Relaxed structures from a DFT study of interstitial Pd in TiO2 (P42/mnm)

They can include metastable forms and reference structures, such as a clean host or a free molecule. Learned potentials proposed many of the starting structures, and made any amorphous part.

A periodic cell (O52PdTi26, charge +1, atomic moments summing to 1 μB), relaxed in r2SCAN:
79
Lattice="9.1927 0 -2.9531 0 4.5963 -8.8593 4.5963 9.1927 0" pbc="T T T"
O 8.327 5.495 -10.322
O 10.062 8.32 -10.331
O 8.283 10.11 -10.296
Ti 11.559 11.494 -10.304
O 10.057 12.904 -10.275
Ti 7.123 6.905 -10.24
O 10.501 6.058 -8.878
O 3.142 7.797 -8.863
Ti 4.619 9.183 -8.873
O 7.753 12.475 -8.859
Ti 9.177 4.624 -8.816
Ti 4.691 4.69 -8.792
O 1.384 5.961 -8.833
O 6.076 5.978 -8.808
O 7.811 7.843 -8.785
Ti 9.25 9.209 -8.836
O 6.036 10.542 -8.834
O 10.603 10.601 -8.843
O 12.366 12.425 -8.842
Ti 4.637 13.685 -8.845
O 0.873 3.67 -7.35
O 5.474 3.698 -7.399
O 3.704 5.532 -7.404
O 8.306 5.542 -7.354
Ti 2.365 6.906 -7.379
Ti 11.37 6.938 -7.412
O 12.901 10.12 -7.36
O 8.323 10.167 -7.367
Ti 11.459 11.477 -7.371
Ti 6.973 11.58 -7.408
Ti 6.873 6.95 -7.286
O 5.445 8.251 -7.332
O 10.048 8.343 -7.33
O 3.701 10.131 -7.341
O 3.154 3.21 -5.88
O 7.795 3.239 -5.918
Ti 9.151 4.677 -5.87
O 6.046 5.946 -5.875
O 10.573 6.011 -5.883
O 3.083 7.909 -5.926
O 7.764 7.897 -5.867
Ti 4.547 9.188 -5.91
Ti 9.134 9.332 -5.855
O 5.993 10.553 -5.917
O 10.651 10.567 -5.905
Ti 4.595 4.566 -5.828
O 3.581 5.669 -4.839
Ti 2.093 2.265 -4.475
Ti 7.107 2.283 -4.458
O 5.477 3.477 -4.433
O 0.842 3.699 -4.421
O 10.032 3.705 -4.398
O 8.286 5.533 -4.41
Ti 6.858 6.887 -4.389
Ti 11.429 6.953 -4.396
O 5.442 8.26 -4.431
O 10.04 8.331 -4.43
O 12.945 10.089 -4.417
O 8.403 10.328 -4.307
Ti 4.561 9.13 -2.978
O 1.38 1.335 -2.944
O 6.078 1.386 -2.934
Ti 4.684 2.714 -2.913
O 7.808 3.22 -2.93
O 2.941 3.308 -2.942
Ti 9.224 4.667 -2.905
Pd 4.105 5.261 -2.93
O 6.039 6.076 -2.933
O 10.491 6.094 -2.895
O 3.159 7.804 -2.936
O 7.777 7.85 -2.928
O 12.298 7.913 -2.9
Ti 9.199 9.023 -2.882
O 3.82 1.155 -1.617
O 5.453 8.245 -1.456
Ti 2.118 2.27 -1.422
O 5.489 3.486 -1.419
Ti 6.882 6.839 -1.449
O 3.562 5.654 -1.025

A periodic cell (O52PdTi26, charge +4), relaxed in HSE06:
79
Lattice="9.1927 0 -2.9531 0 4.5963 -8.8593 4.5963 9.1927 0" pbc="T T T"
Ti 6.894 7.004 -10.39
O 10.153 12.917 -10.378
O 8.237 5.47 -10.28
O 10.116 8.351 -10.319
O 8.273 10.036 -10.339
Ti 11.495 11.382 -10.272
Pd 2.303 4.591 -8.853
Ti 4.998 4.589 -8.864
O 10.611 6.036 -8.874
O 1.244 6.2 -8.855
O 3.211 7.8 -8.854
O 7.822 7.809 -8.858
Ti 4.596 9.192 -8.853
O 5.985 10.585 -8.85
O 12.416 12.346 -8.871
Ti 9.306 4.713 -8.83
O 6.034 6.051 -8.848
Ti 9.235 9.117 -8.805
O 10.595 10.608 -8.828
O 7.955 12.184 -8.849
O 1.028 3.817 -7.54
O 3.573 5.383 -7.542
O 8.328 5.503 -7.413
Ti 6.946 6.97 -7.358
O 5.52 8.326 -7.376
O 10.117 8.305 -7.364
O 3.7 10.059 -7.367
Ti 11.6 11.516 -7.402
O 5.573 3.734 -7.33
Ti 2.28 7.087 -7.328
O 8.289 10.023 -7.35
O 12.927 10.08 -7.341
Ti 6.936 11.281 -7.349
O 3.196 3.159 -5.92
O 7.809 3.192 -5.896
Ti 4.549 4.515 -5.876
Ti 9.102 4.558 -5.946
O 5.966 6.035 -5.936
O 10.6 6.02 -5.916
O 3.235 7.795 -5.893
O 7.79 7.77 -5.883
Ti 4.627 9.148 -5.902
Ti 9.288 9.233 -5.851
O 5.988 10.599 -5.885
O 10.581 10.597 -5.903
O 5.463 3.711 -4.459
Ti 6.841 6.882 -4.509
O 12.817 10.056 -4.47
Ti 2.303 2.301 -4.426
Ti 6.79 2.274 -4.397
O 0.906 3.718 -4.441
O 10.101 3.767 -4.448
O 3.697 5.48 -4.445
O 8.272 5.486 -4.435
Ti 11.447 6.825 -4.445
O 5.5 8.31 -4.401
O 10.061 8.287 -4.385
O 8.291 10.072 -4.404
Ti 2.355 6.905 -4.34
O 3.21 3.193 -2.961
O 7.795 3.183 -2.971
Ti 9.156 4.677 -2.993
O 5.961 5.996 -2.952
O 12.355 7.74 -2.95
Ti 9.08 9.075 -2.968
Ti 4.652 9.278 -2.971
O 1.404 1.438 -2.924
O 5.974 1.445 -2.928
Ti 4.57 4.642 -2.942
O 10.567 5.981 -2.94
O 3.23 7.753 -2.909
O 7.778 7.754 -2.923
Ti 13.391 9.202 -2.935
Ti 2.259 2.509 -1.501
O 5.496 3.732 -1.478
O 3.677 5.464 -1.47
Ti 6.916 6.704 -1.516
O 3.572 0.782 -1.304
O 5.624 8.409 -1.303

A periodic cell (O52PdTi26, charge +3, net moment 1 μB), relaxed in HSE06:
79
Lattice="9.1927 0 -2.9531 0 4.5963 -8.8593 4.5963 9.1927 0" pbc="T T T"
Ti 6.894 7.002 -10.388
O 10.151 12.906 -10.37
O 8.24 5.48 -10.287
O 10.115 8.344 -10.314
O 8.273 10.042 -10.343
Ti 11.495 11.384 -10.271
Pd 2.301 4.598 -8.853
Ti 4.991 4.593 -8.858
Ti 9.324 4.654 -8.879
O 10.615 6.02 -8.882
O 1.246 6.198 -8.856
O 3.211 7.798 -8.853
O 7.817 7.813 -8.856
Ti 4.596 9.192 -8.853
O 5.986 10.589 -8.852
O 12.4 12.354 -8.866
O 6.053 6.042 -8.846
Ti 9.227 9.138 -8.807
O 10.59 10.601 -8.831
O 7.949 12.188 -8.848
O 0.925 3.754 -7.461
O 3.653 5.427 -7.478
O 8.32 5.501 -7.401
Ti 6.967 6.954 -7.361
O 5.513 8.319 -7.374
O 10.106 8.301 -7.368
O 8.286 10.03 -7.352
O 3.704 10.066 -7.368
Ti 11.624 11.484 -7.392
O 5.569 3.728 -7.333
Ti 2.284 7.067 -7.327
O 12.927 10.08 -7.348
Ti 6.931 11.294 -7.348
Ti 9.099 4.577 -5.963
O 3.185 3.171 -5.923
O 7.807 3.193 -5.896
Ti 4.536 4.555 -5.921
O 5.984 6.03 -5.921
O 10.595 6.011 -5.918
O 3.218 7.806 -5.887
O 7.795 7.779 -5.881
Ti 4.63 9.145 -5.894
O 6.002 10.58 -5.877
O 10.584 10.596 -5.905
Ti 9.292 9.214 -5.835
O 5.463 3.71 -4.451
Ti 6.853 6.886 -4.499
O 12.821 10.061 -4.468
Ti 2.302 2.301 -4.425
Ti 6.767 2.306 -4.411
O 0.897 3.708 -4.439
O 10.102 3.759 -4.446
O 3.702 5.49 -4.445
O 8.283 5.49 -4.431
Ti 11.424 6.838 -4.44
O 5.495 8.3 -4.401
O 10.07 8.289 -4.398
O 8.301 10.083 -4.406
Ti 2.344 6.902 -4.348
O 3.195 3.21 -2.969
O 7.798 3.188 -2.968
Ti 4.567 4.644 -2.952
Ti 9.162 4.654 -2.991
O 5.978 5.984 -2.958
O 12.336 7.749 -2.953
O 1.417 1.427 -2.921
O 5.991 1.439 -2.934
O 10.571 5.976 -2.941
O 3.213 7.759 -2.923
O 7.774 7.77 -2.917
Ti 9.065 9.134 -2.92
Ti 4.666 9.238 -2.926
Ti 13.398 9.197 -2.941
Ti 2.263 2.496 -1.499
O 5.492 3.724 -1.478
O 3.684 5.471 -1.472
Ti 6.912 6.723 -1.519
O 3.675 0.845 -1.385
O 5.543 8.362 -1.366

A periodic cell (O52PdTi26, charge +2), relaxed in HSE06:
79
Lattice="9.1927 0 -2.9531 0 4.5963 -8.8593 4.5963 9.1927 0" pbc="T T T"
Ti 6.894 7.001 -10.377
O 10.137 12.891 -10.373
O 8.254 5.494 -10.288
O 10.108 8.345 -10.316
O 8.282 10.042 -10.344
Ti 11.498 11.384 -10.28
Pd 2.3 4.599 -8.853
Ti 4.952 4.586 -8.875
Ti 9.272 4.59 -8.879
O 10.614 6.003 -8.879
O 1.224 6.212 -8.872
O 3.21 7.792 -8.85
O 7.81 7.805 -8.856
Ti 4.602 9.193 -8.853
O 5.987 10.594 -8.857
O 6.061 6.028 -8.844
Ti 9.194 9.188 -8.806
O 10.589 10.593 -8.831
O 7.971 12.176 -8.837
O 12.34 12.369 -8.838
O 3.627 5.419 -7.515
O 8.294 5.502 -7.35
Ti 6.991 6.909 -7.365
O 5.506 8.31 -7.378
O 10.101 8.303 -7.375
O 8.277 10.034 -7.355
O 3.707 10.077 -7.361
Ti 11.597 11.477 -7.372
O 5.554 3.742 -7.333
Ti 11.505 6.91 -7.328
Ti 2.259 7.035 -7.32
O 12.935 10.083 -7.347
Ti 6.872 11.384 -7.35
O 5.349 12.784 -7.29
O 3.17 3.192 -5.926
O 7.806 3.182 -5.888
Ti 4.566 4.571 -5.904
Ti 9.145 4.572 -5.935
O 5.972 6.033 -5.909
O 10.597 6.009 -5.922
O 3.213 7.796 -5.898
O 7.792 7.781 -5.875
Ti 4.658 9.131 -5.908
Ti 9.245 9.216 -5.867
O 6.025 10.55 -5.871
O 10.582 10.611 -5.911
O 5.454 3.709 -4.452
Ti 6.886 6.877 -4.464
O 12.831 10.052 -4.468
Ti 2.301 2.3 -4.417
Ti 6.787 2.314 -4.426
O 0.886 3.688 -4.416
O 10.115 3.756 -4.444
O 3.701 5.5 -4.444
O 8.289 5.487 -4.423
Ti 11.399 6.881 -4.434
O 5.495 8.291 -4.402
O 10.095 8.288 -4.447
O 8.312 10.101 -4.429
O 6.05 1.422 -2.958
O 3.172 3.238 -2.974
O 7.802 3.198 -2.966
Ti 9.197 4.599 -2.994
O 12.33 7.761 -2.955
O 1.43 1.403 -2.921
Ti 4.537 4.663 -2.944
O 5.982 5.993 -2.948
O 10.582 5.986 -2.944
O 3.225 7.758 -2.937
O 7.776 7.79 -2.92
Ti 4.631 9.217 -2.947
Ti 9.116 9.2 -2.924
Ti 13.435 9.207 -2.936
O 3.852 1.003 -1.553
Ti 2.327 2.407 -1.489
O 5.489 3.715 -1.483
O 3.692 5.478 -1.466
Ti 6.941 6.753 -1.523
O 5.568 8.372 -1.331

A periodic cell (O52PdTi26, charge +1, net moment 1 μB), relaxed in HSE06:
79
Lattice="9.1927 0 -2.9531 0 4.5963 -8.8593 4.5963 9.1927 0" pbc="T T T"
Ti 6.9 6.995 -10.366
O 8.275 10.026 -10.356
O 10.138 12.902 -10.354
O 8.251 5.486 -10.303
O 10.115 8.357 -10.306
Ti 11.488 11.395 -10.294
Pd 2.304 4.592 -8.856
Ti 9.256 4.578 -8.89
O 10.612 5.998 -8.893
O 1.199 6.26 -8.873
O 3.211 7.791 -8.853
O 7.81 7.802 -8.858
O 5.985 10.596 -8.853
Ti 4.941 4.581 -8.831
O 6.069 6.02 -8.845
Ti 4.597 9.196 -8.85
Ti 9.188 9.199 -8.814
O 10.579 10.601 -8.839
O 8.004 12.116 -8.833
O 12.352 12.371 -8.846
O 3.769 5.511 -7.383
O 8.3 5.506 -7.364
Ti 11.492 6.921 -7.356
O 5.502 8.305 -7.379
O 10.09 8.3 -7.381
O 3.703 10.082 -7.37
O 12.914 10.083 -7.387
Ti 6.893 11.409 -7.369
Ti 11.614 11.447 -7.374
O 5.559 3.73 -7.33
Ti 6.987 6.913 -7.343
Ti 2.254 7.011 -7.349
O 8.277 10.02 -7.339
O 5.378 12.799 -7.314
O 3.176 3.195 -5.921
O 7.804 3.184 -5.892
Ti 4.542 4.619 -5.925
Ti 9.15 4.576 -5.933
O 6.019 6.023 -5.889
O 10.587 6.008 -5.924
O 3.192 7.81 -5.898
O 7.803 7.782 -5.872
Ti 4.646 9.143 -5.899
Ti 9.24 9.216 -5.863
O 6.027 10.555 -5.874
O 10.585 10.607 -5.907
O 10.114 3.767 -4.46
Ti 11.405 6.882 -4.455
O 12.832 10.063 -4.468
Ti 2.298 2.297 -4.425
Ti 6.774 2.343 -4.425
O 0.884 3.69 -4.424
O 5.474 3.708 -4.413
O 3.706 5.508 -4.431
O 8.3 5.491 -4.418
Ti 6.895 6.87 -4.442
O 5.491 8.283 -4.415
O 10.089 8.283 -4.433
O 8.313 10.099 -4.42
O 6.037 1.419 -2.952
O 3.169 3.235 -2.972
O 7.81 3.189 -2.96
Ti 9.203 4.593 -2.987
O 3.175 7.767 -2.957
O 12.322 7.771 -2.953
Ti 13.451 9.211 -2.965
O 1.422 1.401 -2.926
Ti 4.548 4.645 -2.946
O 6.004 5.978 -2.949
O 10.581 5.987 -2.941
O 7.779 7.794 -2.904
Ti 4.649 9.171 -2.918
Ti 9.137 9.215 -2.908
O 3.817 0.991 -1.532
Ti 2.307 2.385 -1.482
O 5.492 3.71 -1.475
O 3.695 5.485 -1.464
Ti 6.941 6.779 -1.501
O 5.429 8.277 -1.467

A periodic cell (O52PdTi26), relaxed in HSE06:
79
Lattice="9.1927 0 -2.9531 0 4.5963 -8.8593 4.5963 9.1927 0" pbc="T T T"
Ti 6.902 6.952 -10.363
O 8.268 10.022 -10.375
O 10.148 12.926 -10.365
O 8.295 5.499 -10.344
O 10.107 8.346 -10.316
Ti 11.471 11.454 -10.33
O 7.992 12.149 -8.958
Ti 4.787 4.615 -8.889
Ti 9.166 4.595 -8.864
O 6.057 6.005 -8.878
O 1.23 6.211 -8.948
O 3.202 7.798 -8.864
O 7.804 7.798 -8.86
Ti 4.583 9.192 -8.864
O 5.991 10.592 -8.857
O 10.575 10.605 -8.867
O 10.586 6.032 -8.847
Ti 9.195 9.189 -8.848
O 12.331 12.401 -8.834
Pd 2.319 4.569 -8.166
O 5.49 3.706 -7.375
O 8.287 5.5 -7.376
Ti 6.934 6.92 -7.358
Ti 2.29 7.011 -7.361
O 5.489 8.293 -7.384
O 10.086 8.31 -7.385
O 8.288 10.039 -7.361
O 3.708 10.098 -7.381
O 12.897 10.098 -7.394
Ti 6.912 11.355 -7.361
Ti 11.548 11.463 -7.381
O 3.896 5.678 -7.281
O 5.289 12.727 -7.287
O 3.205 3.161 -5.878
O 7.792 3.191 -5.91
Ti 4.624 4.605 -5.922
Ti 9.175 4.583 -5.915
O 6.053 5.99 -5.883
O 10.583 6.008 -5.923
O 3.169 7.844 -5.886
O 7.797 7.789 -5.903
Ti 4.609 9.187 -5.899
Ti 9.239 9.171 -5.88
O 6.029 10.542 -5.881
O 10.582 10.601 -5.91
O 10.108 3.755 -4.473
Ti 11.467 6.891 -4.469
O 12.841 10.052 -4.458
Ti 2.314 2.342 -4.432
Ti 6.848 2.296 -4.431
O 0.885 3.699 -4.434
O 5.506 3.713 -4.415
O 3.708 5.499 -4.429
O 8.305 5.496 -4.423
Ti 2.302 6.875 -4.434
Ti 6.886 6.881 -4.425
O 5.481 8.283 -4.432
O 10.089 8.286 -4.438
O 8.311 10.083 -4.422
O 6.013 1.427 -2.958
O 3.192 3.214 -2.973
O 7.818 3.175 -2.975
Ti 4.593 4.618 -2.962
Ti 9.183 4.617 -2.969
O 6.005 5.986 -2.971
O 3.179 7.777 -2.956
O 12.347 7.783 -2.98
Ti 13.624 9.17 -2.974
O 1.409 1.396 -2.941
O 10.587 5.998 -2.942
O 7.792 7.791 -2.942
Ti 4.637 9.176 -2.935
Ti 9.134 9.22 -2.946
O 3.756 0.918 -1.506
Ti 2.263 2.324 -1.488
O 5.501 3.711 -1.475
O 3.701 5.487 -1.477
Ti 6.923 6.871 -1.474
O 5.441 8.275 -1.513

A periodic cell (O52PdTi26, charge +4), relaxed in DD-RSH-CAM:
79
Lattice="9.1927 0 -2.9531 0 4.5963 -8.8593 4.5963 9.1927 0" pbc="T T T"
Ti 6.893 7.001 -10.387
O 10.143 12.916 -10.368
O 8.247 5.471 -10.29
O 10.108 8.351 -10.319
O 8.281 10.035 -10.339
Ti 11.496 11.386 -10.273
Pd 2.302 4.592 -8.853
Ti 4.992 4.6 -8.863
O 6.042 6.05 -8.85
O 10.613 6.042 -8.873
O 1.264 6.201 -8.855
O 3.2 7.81 -8.855
O 7.815 7.808 -8.856
Ti 4.596 9.192 -8.853
O 12.408 12.349 -8.87
Ti 9.286 4.71 -8.824
Ti 9.229 9.122 -8.807
O 5.996 10.576 -8.849
O 10.601 10.602 -8.829
O 7.935 12.183 -8.849
O 1.03 3.822 -7.546
O 3.572 5.378 -7.549
O 8.331 5.502 -7.412
Ti 6.936 6.972 -7.353
O 5.512 8.324 -7.374
O 10.111 8.306 -7.362
O 3.704 10.06 -7.367
Ti 11.585 11.508 -7.394
O 5.564 3.736 -7.338
Ti 2.272 7.09 -7.329
O 8.296 10.024 -7.349
O 12.932 10.081 -7.342
Ti 6.941 11.282 -7.346
O 3.195 3.154 -5.919
O 7.803 3.19 -5.898
Ti 4.558 4.518 -5.872
Ti 9.11 4.566 -5.943
O 5.972 6.034 -5.933
O 10.604 6.018 -5.916
O 3.227 7.797 -5.894
O 7.785 7.772 -5.883
Ti 4.624 9.153 -5.902
Ti 9.28 9.224 -5.856
O 5.997 10.595 -5.887
O 10.587 10.6 -5.901
O 5.458 3.709 -4.457
Ti 6.849 6.889 -4.493
O 12.826 10.054 -4.461
Ti 2.302 2.301 -4.425
Ti 6.805 2.282 -4.405
O 0.9 3.722 -4.446
O 10.093 3.766 -4.449
O 3.702 5.477 -4.445
O 8.279 5.485 -4.437
Ti 11.455 6.822 -4.45
Ti 2.347 6.899 -4.356
O 5.495 8.313 -4.401
O 10.058 8.288 -4.387
O 8.297 10.068 -4.4
O 3.201 3.196 -2.958
O 7.788 3.188 -2.97
Ti 9.162 4.671 -2.992
O 5.97 5.994 -2.951
Ti 9.1 9.078 -2.973
Ti 4.642 9.275 -2.975
O 1.406 1.444 -2.925
O 5.982 1.443 -2.928
Ti 4.573 4.636 -2.943
O 10.574 5.983 -2.942
O 7.776 7.748 -2.925
O 12.347 7.741 -2.948
O 3.224 7.755 -2.912
Ti 13.397 9.19 -2.936
Ti 2.254 2.507 -1.503
O 5.492 3.731 -1.479
O 3.685 5.466 -1.472
Ti 6.924 6.701 -1.515
O 3.571 0.777 -1.299
O 5.625 8.413 -1.297

A periodic cell (O52PdTi26, charge +3, net moment 1 μB), relaxed in DD-RSH-CAM:
79
Lattice="9.1927 0 -2.9531 0 4.5963 -8.8593 4.5963 9.1927 0" pbc="T T T"
Ti 6.895 6.998 -10.384
O 10.145 12.906 -10.358
O 8.245 5.48 -10.3
O 10.11 8.347 -10.314
O 8.279 10.04 -10.343
Ti 11.494 11.389 -10.276
Pd 2.3 4.597 -8.852
Ti 4.98 4.608 -8.857
Ti 9.298 4.653 -8.871
O 10.617 6.028 -8.882
O 1.266 6.202 -8.856
O 3.202 7.806 -8.854
O 7.812 7.811 -8.856
Ti 4.596 9.193 -8.853
O 5.994 10.58 -8.85
O 12.397 12.352 -8.864
O 6.061 6.043 -8.849
Ti 9.221 9.144 -8.81
O 10.596 10.597 -8.831
O 7.93 12.185 -8.848
O 0.926 3.758 -7.464
O 3.658 5.427 -7.479
O 8.323 5.5 -7.404
Ti 6.956 6.954 -7.357
O 5.508 8.32 -7.372
O 10.102 8.303 -7.366
O 3.705 10.064 -7.367
Ti 11.602 11.48 -7.384
O 5.564 3.732 -7.343
Ti 2.282 7.07 -7.328
O 8.291 10.029 -7.349
O 12.93 10.079 -7.347
Ti 6.931 11.297 -7.344
Ti 9.112 4.582 -5.956
O 3.183 3.163 -5.923
O 7.801 3.191 -5.898
Ti 4.547 4.56 -5.915
O 5.99 6.031 -5.919
O 10.597 6.013 -5.917
O 3.212 7.805 -5.888
O 7.793 7.778 -5.883
Ti 4.625 9.153 -5.892
O 6.007 10.579 -5.879
O 10.59 10.599 -5.902
Ti 9.279 9.208 -5.843
O 5.46 3.71 -4.452
Ti 6.863 6.893 -4.484
O 12.826 10.058 -4.457
Ti 2.302 2.301 -4.425
Ti 6.788 2.311 -4.416
O 0.893 3.712 -4.444
O 10.097 3.761 -4.449
O 3.705 5.486 -4.445
O 8.288 5.487 -4.433
Ti 11.435 6.839 -4.445
Ti 2.333 6.896 -4.364
O 5.492 8.304 -4.401
O 10.067 8.29 -4.395
O 8.304 10.078 -4.401
O 3.19 3.211 -2.966
O 7.793 3.193 -2.968
Ti 4.573 4.636 -2.953
Ti 9.168 4.648 -2.987
O 5.985 5.985 -2.958
O 1.418 1.434 -2.921
O 5.993 1.439 -2.934
O 10.577 5.98 -2.942
O 12.328 7.747 -2.949
O 3.207 7.758 -2.926
O 7.772 7.762 -2.916
Ti 9.091 9.136 -2.928
Ti 4.653 9.232 -2.931
Ti 13.41 9.183 -2.942
Ti 2.264 2.493 -1.503
O 5.492 3.726 -1.479
O 3.689 5.47 -1.474
Ti 6.913 6.721 -1.517
O 3.674 0.839 -1.382
O 5.539 8.362 -1.366

A periodic cell (O52PdTi26, charge +2), relaxed in DD-RSH-CAM:
79
Lattice="9.1927 0 -2.9531 0 4.5963 -8.8593 4.5963 9.1927 0" pbc="T T T"
Ti 6.903 7.002 -10.382
O 10.127 12.895 -10.354
O 8.264 5.491 -10.305
O 10.107 8.346 -10.314
O 8.282 10.041 -10.344
Ti 11.487 11.384 -10.277
Pd 2.299 4.597 -8.852
Ti 4.949 4.623 -8.868
Ti 9.275 4.595 -8.889
O 10.619 6.011 -8.886
O 1.266 6.218 -8.868
O 3.209 7.804 -8.853
O 7.807 7.803 -8.853
Ti 4.6 9.194 -8.855
O 5.989 10.582 -8.852
O 6.069 6.032 -8.846
Ti 9.195 9.171 -8.801
O 10.589 10.588 -8.834
O 7.928 12.169 -8.837
O 12.336 12.367 -8.838
O 3.635 5.418 -7.524
O 8.297 5.504 -7.353
O 5.499 8.318 -7.374
O 10.098 8.303 -7.374
O 8.278 10.031 -7.353
O 3.705 10.072 -7.362
Ti 11.589 11.479 -7.375
O 5.549 3.744 -7.35
Ti 6.987 6.908 -7.346
Ti 2.253 7.043 -7.334
O 12.933 10.082 -7.336
Ti 6.879 11.359 -7.35
O 5.349 12.791 -7.29
O 3.168 3.182 -5.926
O 7.807 3.182 -5.897
Ti 4.561 4.556 -5.907
Ti 9.139 4.575 -5.942
O 5.977 6.032 -5.908
O 10.603 6.01 -5.925
O 3.209 7.8 -5.897
O 7.786 7.78 -5.873
Ti 4.647 9.133 -5.906
Ti 9.248 9.216 -5.858
O 6.026 10.551 -5.866
O 10.583 10.608 -5.903
O 5.458 3.708 -4.462
Ti 6.875 6.886 -4.457
Ti 11.401 6.882 -4.452
O 12.839 10.046 -4.451
Ti 2.299 2.299 -4.421
Ti 6.8 2.311 -4.425
O 0.881 3.695 -4.424
O 10.112 3.759 -4.445
O 3.708 5.494 -4.448
O 8.29 5.488 -4.424
Ti 2.323 6.903 -4.387
O 5.488 8.296 -4.398
O 10.092 8.287 -4.445
O 8.316 10.095 -4.42
O 6.055 1.425 -2.961
O 3.172 3.238 -2.979
O 7.801 3.203 -2.966
Ti 9.194 4.618 -2.997
O 12.321 7.758 -2.953
O 1.433 1.416 -2.92
Ti 4.551 4.658 -2.943
O 5.988 5.99 -2.949
O 10.582 5.987 -2.945
O 3.22 7.758 -2.938
O 7.77 7.78 -2.914
Ti 4.638 9.231 -2.943
Ti 9.114 9.194 -2.912
Ti 13.439 9.169 -2.937
O 3.849 0.996 -1.552
Ti 2.317 2.435 -1.492
O 5.494 3.718 -1.483
O 3.697 5.472 -1.475
Ti 6.945 6.746 -1.509
O 5.56 8.374 -1.32

A periodic cell (O52PdTi26, charge +1, net moment 1 μB), relaxed in DD-RSH-CAM:
79
Lattice="9.1927 0 -2.9531 0 4.5963 -8.8593 4.5963 9.1927 0" pbc="T T T"
Ti 6.905 6.995 -10.368
O 8.276 10.025 -10.355
O 8.26 5.48 -10.314
O 10.114 8.361 -10.304
Ti 11.484 11.393 -10.292
O 10.13 12.906 -10.344
Pd 2.302 4.596 -8.854
Ti 9.258 4.579 -8.893
O 10.615 6.004 -8.894
O 1.225 6.283 -8.872
O 3.214 7.796 -8.856
O 7.811 7.802 -8.855
Ti 4.598 9.194 -8.852
O 12.35 12.366 -8.85
Ti 4.944 4.607 -8.827
O 6.074 6.027 -8.845
Ti 9.194 9.19 -8.812
O 5.982 10.59 -8.849
O 10.582 10.6 -8.838
O 7.972 12.1 -8.833
O 3.783 5.51 -7.377
O 8.303 5.504 -7.365
Ti 11.499 6.916 -7.36
Ti 2.251 7.021 -7.356
O 5.498 8.309 -7.374
O 10.088 8.3 -7.381
O 3.704 10.079 -7.371
O 12.912 10.082 -7.382
Ti 6.903 11.392 -7.364
Ti 11.61 11.448 -7.374
O 5.554 3.73 -7.34
Ti 6.987 6.918 -7.338
O 8.28 10.019 -7.339
O 5.382 12.812 -7.32
O 3.175 3.189 -5.919
O 7.8 3.182 -5.894
Ti 4.546 4.617 -5.926
Ti 9.147 4.58 -5.937
O 6.026 6.025 -5.891
O 10.589 6.006 -5.928
O 3.188 7.811 -5.893
O 7.8 7.783 -5.872
Ti 4.639 9.148 -5.898
Ti 9.242 9.211 -5.861
O 6.025 10.558 -5.869
O 10.589 10.608 -5.903
O 10.109 3.772 -4.46
Ti 11.404 6.874 -4.462
O 12.836 10.059 -4.458
Ti 2.298 2.297 -4.424
Ti 6.78 2.343 -4.422
O 0.88 3.698 -4.428
O 5.476 3.708 -4.417
O 3.71 5.502 -4.435
O 8.303 5.491 -4.418
Ti 6.888 6.875 -4.441
O 5.486 8.288 -4.411
O 10.087 8.286 -4.434
O 8.319 10.092 -4.417
O 3.171 3.233 -2.977
O 7.809 3.191 -2.96
Ti 9.197 4.602 -2.987
O 6.009 5.979 -2.953
O 3.172 7.766 -2.956
O 12.316 7.764 -2.954
Ti 13.448 9.185 -2.969
O 1.425 1.409 -2.927
O 6.039 1.421 -2.948
Ti 4.556 4.64 -2.947
O 10.58 5.989 -2.945
O 7.774 7.784 -2.905
Ti 4.65 9.175 -2.918
Ti 9.132 9.21 -2.904
O 3.814 0.979 -1.527
Ti 2.295 2.399 -1.483
O 5.492 3.711 -1.476
O 3.699 5.481 -1.471
Ti 6.944 6.77 -1.491
O 5.414 8.279 -1.47

A periodic cell (O52PdTi26), relaxed in DD-RSH-CAM:
79
Lattice="9.1927 0 -2.9531 0 4.5963 -8.8593 4.5963 9.1927 0" pbc="T T T"
Ti 6.903 6.955 -10.362
O 8.276 10.018 -10.371
O 10.146 12.926 -10.36
O 8.293 5.5 -10.345
O 10.099 8.344 -10.322
Ti 11.47 11.447 -10.33
O 1.24 6.22 -8.95
O 7.983 12.138 -8.963
Ti 4.79 4.624 -8.887
Ti 9.165 4.588 -8.871
O 6.059 6.014 -8.877
O 3.201 7.803 -8.864
O 7.803 7.795 -8.859
Ti 4.585 9.19 -8.862
O 5.993 10.588 -8.854
O 10.584 10.599 -8.867
O 10.591 6.037 -8.849
Ti 9.203 9.182 -8.847
O 12.324 12.39 -8.835
Pd 2.322 4.569 -8.152
O 5.488 3.706 -7.379
O 8.288 5.497 -7.378
Ti 6.94 6.924 -7.358
Ti 2.287 7.016 -7.367
O 5.489 8.297 -7.382
O 10.086 8.31 -7.382
O 8.299 10.037 -7.359
O 3.71 10.092 -7.381
O 12.9 10.094 -7.398
Ti 6.92 11.346 -7.364
Ti 11.546 11.459 -7.38
O 3.912 5.684 -7.275
O 5.271 12.727 -7.288
O 3.206 3.154 -5.88
O 7.784 3.187 -5.911
Ti 4.631 4.612 -5.926
Ti 9.172 4.586 -5.922
O 6.064 5.998 -5.882
O 10.588 6.01 -5.925
O 3.166 7.841 -5.89
O 7.795 7.788 -5.9
Ti 4.612 9.186 -5.901
Ti 9.242 9.171 -5.877
O 6.034 10.546 -5.884
O 10.586 10.605 -5.906
O 10.1 3.76 -4.474
Ti 11.464 6.889 -4.469
O 12.845 10.054 -4.455
Ti 2.317 2.344 -4.434
Ti 6.845 2.301 -4.43
O 0.879 3.706 -4.437
O 5.503 3.716 -4.414
O 3.714 5.495 -4.434
O 8.31 5.495 -4.428
Ti 2.304 6.871 -4.437
Ti 6.887 6.883 -4.422
O 5.48 8.291 -4.429
O 10.085 8.288 -4.432
O 8.314 10.076 -4.421
O 6.016 1.431 -2.954
O 3.187 3.212 -2.977
O 7.806 3.18 -2.974
Ti 4.592 4.619 -2.964
Ti 9.177 4.619 -2.974
O 6.008 5.989 -2.973
O 3.173 7.773 -2.955
O 12.34 7.775 -2.978
Ti 13.613 9.164 -2.973
O 1.409 1.407 -2.945
O 10.589 5.998 -2.945
O 7.79 7.783 -2.941
Ti 4.635 9.18 -2.935
Ti 9.131 9.219 -2.94
O 3.755 0.912 -1.5
Ti 2.257 2.332 -1.486
O 5.497 3.713 -1.478
O 3.704 5.483 -1.476
Ti 6.926 6.864 -1.469
O 5.44 8.284 -1.509
